Relaxed structures: Y2PdCu3Ga4

One point defect at a time was put into Y2PdCu3Ga4: Ga vacancy (site 3 of 3); Y vacancy. The perfect cell has 30 atoms. Its lattice was held, and the atoms relaxed.

Y2PdCu3Ga4 (P-4m2), relaxed in r2SCAN:
{"group": "P-4m2", "cell": {"a": 4.117, "c": 10.112}, "sites": [["Cu", "1b", 0.5, 0.5, 0], ["Cu", "2g", 0, 0.5, 0.6312], ["Ga", "1c", 0.5, 0.5, 0.5], ["Ga", "1d", 0, 0, 0.5], ["Ga", "2g", 0, 0.5, 0.8649], ["Pd", "1a", 0, 0, 0], ["Y", "2g", 0, 0.5, 0.2531]]}

Y2PdCu3Ga4 (P-4m2), relaxed in PBEsol:
{"group": "P-4m2", "cell": {"a": 4.079, "c": 10.093}, "sites": [["Cu", "1b", 0.5, 0.5, 0], ["Cu", "2g", 0, 0.5, 0.6316], ["Ga", "1c", 0.5, 0.5, 0.5], ["Ga", "1d", 0, 0, 0.5], ["Ga", "2g", 0, 0.5, 0.8638], ["Pd", "1a", 0, 0, 0], ["Y", "2g", 0, 0.5, 0.253]]}

A neutral Ga vacancy (site 3 of 3) in Y2PdCu3Ga4 (P-4m2), 30-atom cell, relaxed in r2SCAN:
29
Lattice="4.1171 -4.1171 0 -4.1171 -8.2341 0 0 0 -10.1125" pbc="T T T"
Cu 2.059 -6.176 -10.086
Ga -2.059 -8.234 -8.882
Ga 1.974 -8.212 -8.81
Ga 2.143 -4.139 -8.81
Y 0 -10.293 -7.576
Y 0.006 -6.159 -7.589
Y -0.006 -2.075 -7.589
Cu 2.027 -8.26 -6.4
Cu -2.059 -8.234 -6.441
Cu 2.09 -4.091 -6.4
Ga 2.059 -6.176 -5.057
Ga 0 -4.117 -5.064
Ga 0.009 -12.271 -4.996
Ga -1.987 -10.283 -4.983
Ga -0.009 -8.314 -4.996
Ga -2.13 -6.186 -4.983
Cu -0.013 -6.201 -3.691
Cu 0.013 -2.033 -3.691
Cu 0 -10.293 -3.318
Y -2.059 -8.234 -2.51
Y -2.004 -4.109 -2.52
Y 2.004 -4.125 -2.52
Ga 0.039 -6.331 -1.265
Ga -0.039 -1.903 -1.265
Pd 0.039 -11.819 -0.288
Pd -0.039 -8.766 -0.288
Cu -2.01 -6.132 -0.029
Pd 0 -4.117 -0.003
Cu 2.01 -2.102 -0.029

A neutral Ga vacancy (site 3 of 3) in Y2PdCu3Ga4 (P-4m2), 30-atom cell, relaxed in PBEsol:
29
Lattice="4.0793 -4.0793 0 -4.0795 -8.1588 0 0 0 -10.0932" pbc="T T T"
Cu 2.04 -6.119 -10.061
Ga -2.04 -8.159 -8.868
Ga 1.936 -8.143 -8.792
Ga 2.143 -4.095 -8.792
Y 0 -10.198 -7.573
Y 0.004 -6.093 -7.585
Y -0.004 -2.066 -7.585
Cu -2.04 -8.159 -6.433
Cu 1.999 -8.192 -6.396
Cu 2.08 -4.046 -6.396
Ga 2.04 -6.119 -5.057
Ga 0 -4.079 -5.064
Ga 0.009 -12.134 -4.965
Ga -1.946 -10.187 -4.956
Ga -0.009 -8.263 -4.965
Ga -2.133 -6.131 -4.956
Cu -0.018 -6.149 -3.69
Cu 0.018 -2.009 -3.69
Cu 0 -10.198 -3.168
Y -2.04 -8.159 -2.493
Y -1.965 -4.068 -2.516
Y 1.965 -4.091 -2.516
Ga 0.057 -6.283 -1.281
Ga -0.057 -1.875 -1.281
Pd 0.037 -11.686 -0.329
Pd -0.037 -8.711 -0.329
Cu -1.975 -6.075 -0.044
Pd 0 -4.079 -0.007
Cu 1.974 -2.084 -0.044

A neutral Y vacancy in Y2PdCu3Ga4 (P-4m2), 30-atom cell, relaxed in r2SCAN:
29
Lattice="4.1171 -4.1171 0 -4.1171 -8.2341 0 0 0 -10.1125" pbc="T T T"
Pd -0.051 -8.256 -10.101
Pd -4.066 -8.212 -10.101
Cu 2.059 -6.176 -10.105
Pd 0 -4.117 -10.098
Ga 2.015 -8.272 -8.754
Ga 2.102 -4.079 -8.754
Ga -2.059 -8.234 -8.665
Y 0.027 -6.157 -7.548
Y -0.027 -2.077 -7.548
Cu -2.038 -4.093 -6.393
Cu 2.038 -4.141 -6.393
Cu -2.059 -8.234 -6.332
Ga 0.022 -8.242 -5.078
Ga -2.072 -6.152 -5.093
Ga 4.095 -4.109 -5.078
Ga 2.072 -2.082 -5.093
Ga 2.059 -6.176 -5.031
Ga 0 -4.117 -5.032
Cu 0 -10.293 -3.743
Cu -0.006 -6.176 -3.709
Cu 0.006 -2.058 -3.709
Y -2.059 -8.234 -2.648
Y -2.057 -4.119 -2.554
Y 2.057 -4.116 -2.554
Ga 0 -10.293 -1.389
Ga 0.013 -6.187 -1.347
Ga -0.013 -2.047 -1.347
Cu -2.057 -10.274 -0.026
Cu -2.06 -6.195 -0.026

A neutral Y vacancy in Y2PdCu3Ga4 (P-4m2), 30-atom cell, relaxed in PBEsol:
29
Lattice="4.0793 -4.0793 0 -4.0795 -8.1588 0 0 0 -10.0932" pbc="T T T"
Pd -0.055 -8.172 -10.09
Pd -4.025 -8.146 -10.09
Cu 2.04 -6.119 -10.076
Pd 0 -4.079 -10.07
Ga 1.986 -8.208 -8.725
Ga 2.093 -4.03 -8.725
Ga -2.04 -8.159 -8.634
Y 0.03 -6.098 -7.535
Y -0.031 -2.061 -7.535
Cu -2.018 -4.054 -6.385
Cu 2.018 -4.104 -6.385
Cu -2.04 -8.159 -6.319
Ga 0.023 -8.165 -5.064
Ga -2.051 -6.095 -5.078
Ga 4.057 -4.073 -5.064
Ga 2.051 -2.064 -5.078
Ga 2.04 -6.119 -5.022
Ga 0 -4.079 -5.024
Cu 0 -10.198 -3.73
Cu -0.005 -6.118 -3.702
Cu 0.005 -2.041 -3.702
Y -2.04 -8.159 -2.641
Y -2.039 -4.082 -2.549
Y 2.039 -4.076 -2.549
Ga 0 -10.198 -1.395
Ga 0.018 -6.122 -1.362
Ga -0.018 -2.037 -1.362
Cu -2.043 -10.174 -0.033
Cu -2.037 -6.143 -0.033
